Relaxed structures: ZnCO3

Biaxial strain was applied to ZnCO3 in the (0001) plane. Positive strain is tensile. The atoms and the rest of the lattice relaxed, so that the only stress is the imposed one.

ZnCO3 (R-3c), +0.5% biaxial strain in the (0001) plane, relaxed in PBEsol (VASP):
{"group": "R-3c", "cell": {"a": 4.688, "c": 14.803}, "sites": [["C", "6a", 0, 0, 0.25], ["O", "18e", 0, 0.2761, 0.25], ["Zn", "6b", 0, 0, 0]]}

ZnCO3 (R-3c), +0.5% biaxial strain in the (0001) plane, relaxed in WC (SIESTA):
{"group": "R-3c", "cell": {"a": 4.696, "c": 14.676}, "sites": [["C", "6a", 0, 0, 0.25], ["O", "18e", 0, 0.2776, 0.75], ["Zn", "6b", 0, 0, 0]]}

ZnCO3 (R-3c), +1% biaxial strain in the (0001) plane, relaxed in PBEsol (VASP):
{"group": "R-3c", "cell": {"a": 4.712, "c": 14.728}, "sites": [["C", "6a", 0, 0, 0.25], ["O", "18e", 0, 0.2749, 0.25], ["Zn", "6b", 0, 0, 0]]}

ZnCO3 (R-3c), +1% biaxial strain in the (0001) plane, relaxed in WC (SIESTA):
{"group": "R-3c", "cell": {"a": 4.719, "c": 14.579}, "sites": [["C", "6a", 0, 0, 0.25], ["O", "18e", 0, 0.2764, 0.25], ["Zn", "6b", 0, 0, 0]]}

ZnCO3 (R-3c), +1.5% biaxial strain in the (0001) plane, relaxed in WC (SIESTA):
{"group": "R-3c", "cell": {"a": 4.743, "c": 14.489}, "sites": [["C", "6a", 0, 0, 0.25], ["O", "18e", 0, 0.2752, 0.25], ["Zn", "6b", 0, 0, 0]]}

ZnCO3 (R-3c), +1.5% biaxial strain in the (0001) plane, other dimensions held, relaxed in PBEsol (VASP):
{"group": "R-3c", "cell": {"a": 4.735, "c": 14.881}, "sites": [["C", "6a", 0, 0, 0.25], ["O", "18e", 0, 0.2739, 0.75], ["Zn", "6b", 0, 0, 0]]}

ZnCO3 (R-3c), +1.5% biaxial strain in the (0001) plane, other dimensions held, relaxed in WC (SIESTA):
{"group": "R-3c", "cell": {"a": 4.743, "c": 14.764}, "sites": [["C", "6a", 0, 0, 0.25], ["O", "18e", 0, 0.2756, 0.25], ["Zn", "6b", 0, 0, 0]]}
